Crystal record: BaPdPbSi2 (I4mm)

BaPdPbSi2 was modelled from BaPdGeSi2 (I4mm) by replacing Ge by Pb.

Structure relaxed by r2SCAN in our DFT code. Relaxed separately: the hybrid HSE06 (our DFT code), PBEsol (our DFT code) and the machine-learned potential SevenNet-l3i5.

Computing times, on virtual CPUs of a shared AMD EPYC server
Method | k-points | One run
r2SCAN (our DFT code) | 8×8×8 | 47 s on 1 CPU
r2SCAN (VASP) | 8×8×8 | not given
PBEsol (our DFT code) | 8×8×8 | 38 s on 1 CPU
rSCAN (VASP) | 8×8×8 | not given
OFR2 (VASP) | 8×8×8 | not given
HSE06 (our DFT code) | 7×7×7 | 46 s on 4 CPUs
SevenNet-l3i5 | n/a | under 1 s on 1 CPU
One run is the wall time to compute the 5-atom cell from scratch, at fixed geometry with those k-points, plus any analysis of its bands, orbitals and charges, which differs between methods.

HSE06 tends to make a metal's bands too wide and its moments too large, so a GGA is often nearer to measurement. The density of states is a broadened average over interpolated bands, and can be 20% or more from the value at the Fermi level itself.

Property | r2SCAN | HSE06 | PBEsol | SevenNet-l3i5
Formation energy (eV/atom) | −0.426 | −0.438 | −0.457 | −0.374
Volume per atom (Å³) | 23.41 | 23.10 | 22.60 | 23.72
Bulk modulus (GPa) | n/a | 69 | 74 | 58
Density of states at E_F (states/eV per atom) | 0.37 | 0.31 | 0.37 | n/a
Shear modulus (GPa) | n/a | n/a | 35 | 19
Debye temperature from elasticity (K) | n/a | n/a | 256 | 192
Highest phonon at Γ (cm⁻¹) | 259 | 261 | 272 | 280

It has no band gap in r2SCAN. It has none in HSE06 either.

At 0 K, r2SCAN finds no imaginary vibration at the zone centre.

The crystal is tetragonal (I4mm). Its primitive cell in JSON:
{"lattice_angstrom": [[-4.6625, 0.0, 0.0], [0.0, 4.6625, 0.0], [2.3313, -2.3313, -5.3838]], "species": ["Si", "Si", "Pb", "Pd", "Ba"], "fractional": [[0.7423, 0.2423, 0.4847], [0.2423, 0.7423, 0.4847], [0.3966, 0.3966, 0.7932], [0.6649, 0.6649, 0.3298], [0.0021, 0.0021, 0.0041]]}